Relaxed structures: SrPdBi2O6

In SrPdBi2O6, one Sr atom in 4 was replaced by Na, Ba or Lu. All runs used one cell of 40 atoms, in which the atoms and the lattice relaxed.

Na substituting for Sr in SrPdBi2O6 (R3), 1 in 4, spin-polarized, relaxed in r2SCAN:
{"group": "R3", "cell": {"a": 11.699, "c": 14.983}, "sites": [["Bi", "3a", 0, 0, 0.261], ["Bi", "3a", 0, 0, 0.7982], ["Bi", "9b", 0.1571, 0.8193, 0.1052], ["Bi", "9b", 0.1745, 0.8237, 0.6036], ["Na", "3a", 0, 0, 0.0169], ["O", "9b", 0.0025, 0.7962, 0.2161], ["O", "9b", 0.0041, 0.1313, 0.3771], ["O", "9b", 0.0058, 0.698, 0.741], ["O", "9b", 0.0254, 0.3351, 0.8841], ["O", "9b", 0.0272, 0.8644, 0.8957], ["O", "9b", 0.0362, 0.1886, 0.736], ["O", "9b", 0.1678, 0.1299, 0.5325], ["O", "9b", 0.1887, 0.4563, 0.7276], ["Pd", "3a", 0, 0, 0.4631], ["Pd", "9b", 0.0106, 0.515, 0.483], ["Sr", "9b", 0.1611, 0.3452, 0.3242]]}

Na substituting for Sr in SrPdBi2O6 (R3), 1 in 4, spin-polarized, relaxed in PBEsol:
{"group": "R3", "cell": {"a": 11.624, "c": 14.886}, "sites": [["Bi", "3a", 0, 0, 0.2642], ["Bi", "3a", 0, 0, 0.7967], ["Bi", "9b", 0.1642, 0.8303, 0.1075], ["Bi", "9b", 0.1683, 0.8232, 0.6046], ["Na", "3a", 0, 0, 0.0128], ["O", "9b", 0.0053, 0.1329, 0.3854], ["O", "9b", 0.0164, 0.6463, 0.3995], ["O", "9b", 0.0273, 0.3503, 0.8806], ["O", "9b", 0.0331, 0.863, 0.8925], ["O", "9b", 0.0347, 0.1941, 0.733], ["O", "9b", 0.1347, 0.6675, 0.8818], ["O", "9b", 0.1674, 0.1361, 0.5392], ["O", "9b", 0.1818, 0.4618, 0.7262], ["Pd", "3a", 0, 0, 0.4706], ["Pd", "9b", 0.0047, 0.5067, 0.4807], ["Sr", "9b", 0.1634, 0.3405, 0.3269]]}

Ba substituting for Sr in SrPdBi2O6 (R3), 1 in 4, relaxed in r2SCAN (doubtful: the cells may differ in a second way, such as a distortion that only some of them made, so their differences needn't come from the stated change):
{"group": "R3", "cell": {"a": 11.458, "c": 16.704}, "sites": [["Ba", "3a", 0, 0, 0.0264], ["Bi", "3a", 0, 0, 0.2322], ["Bi", "3a", 0, 0, 0.8265], ["Bi", "9b", 0.0189, 0.5283, 0.2569], ["Bi", "9b", 0.1737, 0.3531, 0.1209], ["O", "9b", 0.0063, 0.2743, 0.2057], ["O", "9b", 0.0085, 0.1628, 0.7629], ["O", "9b", 0.0145, 0.6171, 0.3717], ["O", "9b", 0.0344, 0.7873, 0.8806], ["O", "9b", 0.0472, 0.1637, 0.4402], ["O", "9b", 0.0964, 0.4194, 0.7105], ["O", "9b", 0.1472, 0.1381, 0.154], ["O", "9b", 0.171, 0.122, 0.5688], ["Pd", "3a", 0, 0, 0.5039], ["Pd", "9b", 0.1617, 0.341, 0.7946], ["Sr", "9b", 0.1445, 0.3394, 0.3428]]}

Ba substituting for Sr in SrPdBi2O6 (R3), 1 in 4, relaxed in PBEsol:
{"group": "R3", "cell": {"a": 11.682, "c": 15.301}, "sites": [["Ba", "3a", 0, 0, 0.0442], ["Bi", "3a", 0, 0, 0.2708], ["Bi", "3a", 0, 0, 0.8287], ["Bi", "9b", 0.0083, 0.5278, 0.2626], ["Bi", "9b", 0.1669, 0.3424, 0.1084], ["O", "9b", 0.0035, 0.2933, 0.204], ["O", "9b", 0.0193, 0.1671, 0.7576], ["O", "9b", 0.0257, 0.6387, 0.3855], ["O", "9b", 0.032, 0.1466, 0.4022], ["O", "9b", 0.0454, 0.8195, 0.9033], ["O", "9b", 0.1319, 0.4243, 0.7064], ["O", "9b", 0.1622, 0.1585, 0.1804], ["O", "9b", 0.1717, 0.1241, 0.5482], ["Pd", "3a", 0, 0, 0.4798], ["Pd", "9b", 0.1653, 0.3345, 0.8055], ["Sr", "9b", 0.1489, 0.3518, 0.3341]]}

Lu substituting for Sr in SrPdBi2O6 (R3), 1 in 4, spin-polarized, relaxed in r2SCAN:
{"group": "R3", "cell": {"a": 11.769, "c": 14.813}, "sites": [["Bi", "3a", 0, 0, 0.2653], ["Bi", "3a", 0, 0, 0.7769], ["Bi", "9b", 0.1588, 0.8235, 0.1131], ["Bi", "9b", 0.166, 0.3411, 0.6032], ["Lu", "3a", 0, 0, 0.9929], ["O", "9b", 0.001, 0.7988, 0.2221], ["O", "9b", 0.0163, 0.7005, 0.7421], ["O", "9b", 0.0233, 0.3513, 0.8831], ["O", "9b", 0.0356, 0.8816, 0.8853], ["O", "9b", 0.0442, 0.2165, 0.7223], ["O", "9b", 0.1291, 0.0022, 0.386], ["O", "9b", 0.1672, 0.1378, 0.5417], ["O", "9b", 0.1849, 0.0577, 0.0558], ["Pd", "3a", 0, 0, 0.4723], ["Pd", "9b", 0.1632, 0.8293, 0.8156], ["Sr", "9b", 0.1633, 0.3346, 0.3333]]}

Lu substituting for Sr in SrPdBi2O6 (R3), 1 in 4, spin-polarized, relaxed in PBEsol:
{"group": "R3", "cell": {"a": 11.695, "c": 14.716}, "sites": [["Bi", "3a", 0, 0, 0.2653], ["Bi", "3a", 0, 0, 0.7755], ["Bi", "9b", 0.0026, 0.5055, 0.7787], ["Bi", "9b", 0.1671, 0.3367, 0.6035], ["Lu", "3a", 0, 0, 0.9916], ["O", "9b", 0.0002, 0.3075, 0.216], ["O", "9b", 0.0126, 0.6395, 0.4011], ["O", "9b", 0.0381, 0.8801, 0.8847], ["O", "9b", 0.0386, 0.2165, 0.7239], ["O", "9b", 0.1301, 0.0026, 0.3893], ["O", "9b", 0.1335, 0.6681, 0.8877], ["O", "9b", 0.1657, 0.1421, 0.5448], ["O", "9b", 0.1807, 0.0471, 0.0587], ["Pd", "3a", 0, 0, 0.4754], ["Pd", "9b", 0.1682, 0.8318, 0.8147], ["Sr", "9b", 0.0018, 0.4999, 0.0003]]}
